Relaxed structures: TiRh2Sn

One point defect at a time was put into TiRh2Sn: Sn-on-Ti antisite; Rh vacancy; Sn vacancy. The perfect cell has 32 atoms. Its lattice was held, and the atoms relaxed.

TiRh2Sn (I4/mmm), relaxed in r2SCAN:
{"group": "I4/mmm", "cell": {"a": 4.121, "c": 7.309}, "sites": [["Rh", "4d", 0, 0.5, 0.25], ["Sn", "2b", 0, 0, 0.5], ["Ti", "2a", 0, 0, 0]]}

TiRh2Sn (I4/mmm), relaxed in r2SCAN+SOC:
{"group": "I4/mmm", "cell": {"a": 4.12, "c": 7.311}, "sites": [["Rh", "4d", 0, 0.5, 0.25], ["Sn", "2b", 0, 0, 0.5], ["Ti", "2a", 0, 0, 0]]}

A neutral Sn-on-Ti antisite in TiRh2Sn (I4/mmm), 32-atom cell, relaxed in r2SCAN:
{"group": "I4/mmm", "cell": {"a": 8.241, "c": 14.619}, "sites": [["Rh", "16n", 0, 0.2491, 0.3745], ["Rh", "16n", 0, 0.2536, 0.1259], ["Sn", "2a", 0, 0, 0], ["Sn", "4d", 0, 0.5, 0.25], ["Sn", "4e", 0, 0, 0.2506], ["Sn", "8h", 0.2456, 0.2456, 0.5], ["Ti", "2b", 0, 0, 0.5], ["Ti", "4c", 0, 0.5, 0], ["Ti", "8f", 0.25, 0.25, 0.25]]}

A neutral Sn-on-Ti antisite in TiRh2Sn (I4/mmm), 32-atom cell, relaxed in PBEsol:
{"group": "I4/mmm", "cell": {"a": 8.174, "c": 14.619}, "sites": [["Rh", "16n", 0, 0.2491, 0.3739], ["Rh", "16n", 0, 0.2537, 0.1255], ["Sn", "2a", 0, 0, 0], ["Sn", "4d", 0, 0.5, 0.25], ["Sn", "4e", 0, 0, 0.25], ["Sn", "8h", 0.2447, 0.2447, 0.5], ["Ti", "2b", 0, 0, 0.5], ["Ti", "4c", 0, 0.5, 0], ["Ti", "8f", 0.25, 0.25, 0.25]]}

A neutral Sn-on-Ti antisite in TiRh2Sn (I4/mmm), 32-atom cell, relaxed in r2SCAN+SOC:
{"group": "I4/mmm", "cell": {"a": 8.24, "c": 14.622}, "sites": [["Rh", "16n", 0, 0.2491, 0.3744], ["Rh", "16n", 0, 0.2535, 0.1258], ["Sn", "2a", 0, 0, 0], ["Sn", "4d", 0, 0.5, 0.25], ["Sn", "4e", 0, 0, 0.2506], ["Sn", "8h", 0.2455, 0.2455, 0.5], ["Ti", "2b", 0, 0, 0.5], ["Ti", "4c", 0, 0.5, 0], ["Ti", "8f", 0.25, 0.25, 0.25]]}

A neutral Rh vacancy in TiRh2Sn (I4/mmm), 32-atom cell, relaxed in r2SCAN:
{"group": "I-4m2", "cell": {"a": 8.241, "c": 14.619}, "sites": [["Rh", "2a", 0, 0, 0], ["Rh", "2b", 0, 0, 0.5], ["Rh", "2c", 0, 0.5, 0.25], ["Rh", "4e", 0, 0, 0.249], ["Rh", "4f", 0, 0.5, 0.508], ["Rh", "8g", 0.2487, 0.2487, 0.5], ["Rh", "8h", 0.2457, 0.2543, 0.25], ["Sn", "8i", 0, 0.2547, 0.1226], ["Sn", "8i", 0, 0.2577, 0.6324], ["Ti", "8i", 0, 0.2458, 0.8719], ["Ti", "8i", 0, 0.2472, 0.3774]]}

A neutral Rh vacancy in TiRh2Sn (I4/mmm), 32-atom cell, relaxed in PBEsol:
{"group": "I-4m2", "cell": {"a": 8.174, "c": 14.619}, "sites": [["Rh", "2a", 0, 0, 0], ["Rh", "2b", 0, 0, 0.5], ["Rh", "2c", 0, 0.5, 0.25], ["Rh", "4e", 0, 0, 0.2491], ["Rh", "4f", 0, 0.5, 0.5072], ["Rh", "8g", 0.2486, 0.2486, 0.5], ["Rh", "8h", 0.2454, 0.2546, 0.25], ["Sn", "8i", 0, 0.2547, 0.1225], ["Sn", "8i", 0, 0.2585, 0.6325], ["Ti", "8i", 0, 0.2452, 0.8717], ["Ti", "8i", 0, 0.2468, 0.3776]]}

A neutral Rh vacancy in TiRh2Sn (I4/mmm), 32-atom cell, relaxed in r2SCAN+SOC:
{"group": "I-4m2", "cell": {"a": 8.24, "c": 14.622}, "sites": [["Rh", "2a", 0, 0, 0], ["Rh", "2b", 0, 0, 0.5], ["Rh", "2c", 0, 0.5, 0.25], ["Rh", "4e", 0, 0, 0.2489], ["Rh", "4f", 0, 0.5, 0.508], ["Rh", "8g", 0.2487, 0.2487, 0.5], ["Rh", "8h", 0.2457, 0.2543, 0.25], ["Sn", "8i", 0, 0.2547, 0.1226], ["Sn", "8i", 0, 0.2576, 0.6324], ["Ti", "8i", 0, 0.2458, 0.8719], ["Ti", "8i", 0, 0.2472, 0.3774]]}

A neutral Sn vacancy in TiRh2Sn (I4/mmm), 32-atom cell, relaxed in r2SCAN:
{"group": "I4/mmm", "cell": {"a": 8.241, "c": 14.619}, "sites": [["Rh", "16n", 0, 0.2447, 0.1247], ["Rh", "16n", 0, 0.2511, 0.3756], ["Sn", "2b", 0, 0, 0.5], ["Sn", "4c", 0, 0.5, 0], ["Sn", "8f", 0.25, 0.25, 0.25], ["Ti", "4d", 0, 0.5, 0.25], ["Ti", "4e", 0, 0, 0.2518], ["Ti", "8h", 0.2313, 0.2313, 0]]}

A neutral Sn vacancy in TiRh2Sn (I4/mmm), 32-atom cell, relaxed in PBEsol:
{"group": "I4/mmm", "cell": {"a": 8.174, "c": 14.619}, "sites": [["Rh", "16n", 0, 0.2444, 0.1244], ["Rh", "16n", 0, 0.251, 0.3757], ["Sn", "2b", 0, 0, 0.5], ["Sn", "4c", 0, 0.5, 0], ["Sn", "8f", 0.25, 0.25, 0.25], ["Ti", "4d", 0, 0.5, 0.25], ["Ti", "4e", 0, 0, 0.2518], ["Ti", "8h", 0.2314, 0.2314, 0]]}

A neutral Sn vacancy in TiRh2Sn (I4/mmm), 32-atom cell, relaxed in r2SCAN+SOC:
{"group": "I4/mmm", "cell": {"a": 8.24, "c": 14.622}, "sites": [["Rh", "16n", 0, 0.2447, 0.1247], ["Rh", "16n", 0, 0.2511, 0.3756], ["Sn", "2b", 0, 0, 0.5], ["Sn", "4c", 0, 0.5, 0], ["Sn", "8f", 0.25, 0.25, 0.25], ["Ti", "4d", 0, 0.5, 0.25], ["Ti", "4e", 0, 0, 0.2518], ["Ti", "8h", 0.2314, 0.2314, 0]]}
